Relaxed structures: Ca2BiInS5

Hydrostatic pressure was applied to Ca2BiInS5. The atoms and the lattice relaxed at each pressure.

Ca2BiInS5 (Cmc21), at 2 GPa, relaxed in HSE06 (VASP):
{"group": "Cmc2_1", "cell": {"a": 3.928, "b": 17.179, "c": 12.102}, "sites": [["Bi", "4a", 0, 0.2168, 0.3359], ["Ca", "4a", 0, 0.1088, 0.9937], ["Ca", "4a", 0, 0.1289, 0.624], ["In", "4a", 0, 0.4515, 0.7592], ["S", "4a", 0, 0.0449, 0.3789], ["S", "4a", 0, 0.2796, 0.9927], ["S", "4a", 0, 0.317, 0.6709], ["S", "4a", 0, 0.3674, 0.3137], ["S", "4a", 0, 0.4909, 0.0802]]}

Ca2BiInS5 (Cmc21), at 2 GPa, relaxed in PBEsol (VASP):
{"group": "Cmc2_1", "cell": {"a": 3.897, "b": 16.898, "c": 11.963}, "sites": [["Bi", "4a", 0, 0.2168, 0.3342], ["Ca", "4a", 0, 0.1085, 0.9949], ["Ca", "4a", 0, 0.13, 0.624], ["In", "4a", 0, 0.4547, 0.7606], ["S", "4a", 0, 0.0478, 0.3843], ["S", "4a", 0, 0.2788, 0.9942], ["S", "4a", 0, 0.3164, 0.6674], ["S", "4a", 0, 0.372, 0.3129], ["S", "4a", 0, 0.4906, 0.0767]]}

Ca2BiInS5 (Cmc21), at 2 GPa, relaxed in r2SCAN (VASP):
{"group": "Cmc2_1", "cell": {"a": 3.936, "b": 17.138, "c": 12.158}, "sites": [["Bi", "4a", 0, 0.2166, 0.3359], ["Ca", "4a", 0, 0.1083, 0.9939], ["Ca", "4a", 0, 0.1303, 0.6242], ["In", "4a", 0, 0.4535, 0.7589], ["S", "4a", 0, 0.0453, 0.3786], ["S", "4a", 0, 0.2795, 0.9933], ["S", "4a", 0, 0.3171, 0.6711], ["S", "4a", 0, 0.3687, 0.3138], ["S", "4a", 0, 0.4904, 0.0794]]}

Ca2BiInS5 (Cmc21), at 4 GPa, relaxed in HSE06 (VASP):
{"group": "Cmc2_1", "cell": {"a": 3.895, "b": 16.941, "c": 11.979}, "sites": [["Bi", "4a", 0, 0.2169, 0.3348], ["Ca", "4a", 0, 0.1087, 0.9952], ["Ca", "4a", 0, 0.1298, 0.6243], ["In", "4a", 0, 0.4532, 0.76], ["S", "4a", 0, 0.0464, 0.3812], ["S", "4a", 0, 0.2796, 0.9926], ["S", "4a", 0, 0.3166, 0.6687], ["S", "4a", 0, 0.3698, 0.3136], ["S", "4a", 0, 0.4907, 0.0787]]}

Ca2BiInS5 (Cmc21), at 4 GPa, relaxed in PBEsol (VASP):
{"group": "Cmc2_1", "cell": {"a": 3.863, "b": 16.708, "c": 11.843}, "sites": [["Bi", "4a", 0, 0.2167, 0.3332], ["Ca", "4a", 0, 0.1084, 0.9962], ["Ca", "4a", 0, 0.1304, 0.6244], ["In", "4a", 0, 0.4559, 0.7612], ["S", "4a", 0, 0.0488, 0.3864], ["S", "4a", 0, 0.2789, 0.9943], ["S", "4a", 0, 0.3162, 0.6652], ["S", "4a", 0, 0.3736, 0.313], ["S", "4a", 0, 0.4904, 0.0754]]}

Ca2BiInS5 (Cmc21), at 4 GPa, relaxed in r2SCAN (VASP):
{"group": "Cmc2_1", "cell": {"a": 3.903, "b": 16.909, "c": 12.04}, "sites": [["Bi", "4a", 0, 0.2166, 0.3346], ["Ca", "4a", 0, 0.1083, 0.9957], ["Ca", "4a", 0, 0.1311, 0.6243], ["In", "4a", 0, 0.4556, 0.7599], ["S", "4a", 0, 0.047, 0.381], ["S", "4a", 0, 0.2794, 0.993], ["S", "4a", 0, 0.317, 0.6691], ["S", "4a", 0, 0.371, 0.3137], ["S", "4a", 0, 0.4901, 0.0779]]}

Ca2BiInS5 (Cmc21), at 6 GPa, relaxed in HSE06 (VASP):
{"group": "Cmc2_1", "cell": {"a": 3.866, "b": 16.745, "c": 11.871}, "sites": [["Bi", "4a", 0, 0.2169, 0.3338], ["Ca", "4a", 0, 0.1086, 0.9964], ["Ca", "4a", 0, 0.1304, 0.6245], ["In", "4a", 0, 0.4547, 0.7608], ["S", "4a", 0, 0.0477, 0.3832], ["S", "4a", 0, 0.2797, 0.9925], ["S", "4a", 0, 0.3164, 0.667], ["S", "4a", 0, 0.3717, 0.3136], ["S", "4a", 0, 0.4905, 0.0775]]}

Ca2BiInS5 (Cmc21), at 6 GPa, relaxed in PBEsol (VASP):
{"group": "Cmc2_1", "cell": {"a": 3.833, "b": 16.554, "c": 11.737}, "sites": [["Bi", "4a", 0, 0.2167, 0.3325], ["Ca", "4a", 0, 0.1084, 0.9969], ["Ca", "4a", 0, 0.1305, 0.6249], ["In", "4a", 0, 0.4565, 0.7615], ["S", "4a", 0, 0.0494, 0.3879], ["S", "4a", 0, 0.2792, 0.9945], ["S", "4a", 0, 0.3158, 0.6633], ["S", "4a", 0, 0.3746, 0.3133], ["S", "4a", 0, 0.4903, 0.0743]]}
